Relaxed structures: FeCo5

The amount of Al in FeCo5 was varied, by putting it in place of one Co atom (site 2 of 3) in cells of 24 and 6 atoms. In each cell the atoms and the lattice relaxed.

Al substituting for Co (site 2 of 3) in FeCo5 (P-6m2), 20% Al, spin-polarized, relaxed in PBEsol (Quantum ESPRESSO):
6
Lattice="2.5362 0 0 -1.2681 2.1965 0 0 0 11.7911" pbc="T T T"
Co 0 1.464 2.008
Co 1.268 0.732 3.943
Co 0 1.464 5.867
Al 1.268 0.732 7.855
Co 0 1.464 9.826
Fe 1.268 0.732 11.77
